Relaxed structures: Sn4Zn4Te3Se5

In Sn4Zn4Te3Se5, every Zn atom was replaced by Mg, Cd or Hg. Each began in the structure of Sn4Zn4Te3Se5, and the atoms and the lattice relaxed within its symmetry.

Sn4Zn4Te3Se5 (Cmm2), relaxed in r2SCAN+rVV10 (VASP):
{"group": "Cmm2", "cell": {"a": 8.597, "b": 8.702, "c": 12.121}, "sites": [["Se", "2b", 0, 0.5, 0.6061], ["Se", "4c", 0.25, 0.25, 0.3828], ["Se", "4d", 0.2387, 0, 0.1194], ["Sn", "4d", 0.2468, 0, 0.8963], ["Sn", "4e", 0, 0.2347, 0.1324], ["Te", "2a", 0, 0, 0.6261], ["Te", "4e", 0, 0.2551, 0.8915], ["Zn", "4d", 0.247, 0.5, 0.4928], ["Zn", "4e", 0, 0.2526, 0.496]]}

Sn4Zn4Te3Se5 (Cmm2), relaxed in rev-vdW-DF2 (VASP):
{"group": "Cmm2", "cell": {"a": 8.59, "b": 8.765, "c": 12.075}, "sites": [["Se", "2b", 0, 0.5, 0.6097], ["Se", "4c", 0.25, 0.25, 0.3791], ["Se", "4d", 0.2445, 0, 0.1228], ["Sn", "4d", 0.2476, 0, 0.8966], ["Sn", "4e", 0, 0.2436, 0.1327], ["Te", "2a", 0, 0, 0.6288], ["Te", "4e", 0, 0.2536, 0.8877], ["Zn", "4d", 0.2469, 0.5, 0.4917], ["Zn", "4e", 0, 0.2526, 0.4971]]}

Sn4Mg4Te3Se5 (Cmm2), relaxed in rev-vdW-DF2 (VASP):
{"group": "Cmm2", "cell": {"a": 8.915, "b": 9.118, "c": 12.122}, "sites": [["Mg", "4d", 0.2475, 0.5, 0.4895], ["Mg", "4e", 0, 0.2528, 0.4975], ["Se", "2b", 0, 0.5, 0.6043], ["Se", "4c", 0.25, 0.25, 0.3838], ["Se", "4d", 0.233, 0, 0.1224], ["Sn", "4d", 0.2495, 0.5, 0.8975], ["Sn", "4e", 0, 0.2211, 0.13], ["Te", "2a", 0, 0, 0.6296], ["Te", "4e", 0, 0.2569, 0.8897]]}

Sn4Cd4Te3Se5 (Cmm2), relaxed in rev-vdW-DF2 (VASP):
{"group": "Cmm2", "cell": {"a": 8.903, "b": 9.049, "c": 12.239}, "sites": [["Cd", "4d", 0.2491, 0.5, 0.492], ["Cd", "4e", 0, 0.2504, 0.4987], ["Se", "2b", 0, 0.5, 0.6254], ["Se", "4c", 0.25, 0.25, 0.3647], ["Se", "4d", 0.2338, 0, 0.1194], ["Sn", "4d", 0.2492, 0.5, 0.8965], ["Sn", "4e", 0, 0.2224, 0.1298], ["Te", "2a", 0, 0, 0.6455], ["Te", "4e", 0, 0.2569, 0.8905]]}

Sn4Hg4Te3Se5 (Cmm2), unstable to distortion according to a learned potential, relaxed in rev-vdW-DF2 (VASP):
{"group": "Cmm2", "cell": {"a": 8.757, "b": 9.175, "c": 12.033}, "sites": [["Hg", "4d", 0.2483, 0.5, 0.4791], ["Hg", "4e", 0, 0.2496, 0.5119], ["Se", "2b", 0, 0.5, 0.6362], ["Se", "4c", 0.25, 0.25, 0.3531], ["Se", "4d", 0.2362, 0, 0.1219], ["Sn", "4d", 0.248, 0.5, 0.8945], ["Sn", "4e", 0, 0.2212, 0.1354], ["Te", "2a", 0, 0, 0.6535], ["Te", "4e", 0, 0.2551, 0.8864]]}

Sn4Cd4Te3Se5 (Cmm2), held on the lattice of Sn4Zn4Te3Se5, relaxed in r2SCAN+rVV10 (VASP):
{"group": "Cmm2", "cell": {"a": 8.596, "b": 8.701, "c": 12.123}, "sites": [["Cd", "4d", 0.2495, 0.5, 0.4926], ["Cd", "4e", 0, 0.2503, 0.4984], ["Se", "2b", 0, 0.5, 0.63], ["Se", "4c", 0.25, 0.25, 0.3608], ["Se", "4d", 0.2396, 0, 0.1165], ["Sn", "4d", 0.2489, 0, 0.8938], ["Sn", "4e", 0, 0.2338, 0.1322], ["Te", "2a", 0, 0, 0.6493], ["Te", "4e", 0, 0.2557, 0.8933]]}

Sn4Cd4Te3Se5 (Cmm2), held on the lattice of Sn4Zn4Te3Se5, relaxed in rev-vdW-DF2 (VASP):
{"group": "Cmm2", "cell": {"a": 8.59, "b": 8.765, "c": 12.073}, "sites": [["Cd", "4d", 0.2494, 0.5, 0.4912], ["Cd", "4e", 0, 0.2504, 0.4999], ["Se", "2b", 0, 0.5, 0.6334], ["Se", "4c", 0.25, 0.25, 0.3575], ["Se", "4d", 0.2444, 0, 0.1193], ["Sn", "4d", 0.2496, 0, 0.8933], ["Sn", "4e", 0, 0.2403, 0.1332], ["Te", "2a", 0, 0, 0.6519], ["Te", "4e", 0, 0.254, 0.8901]]}
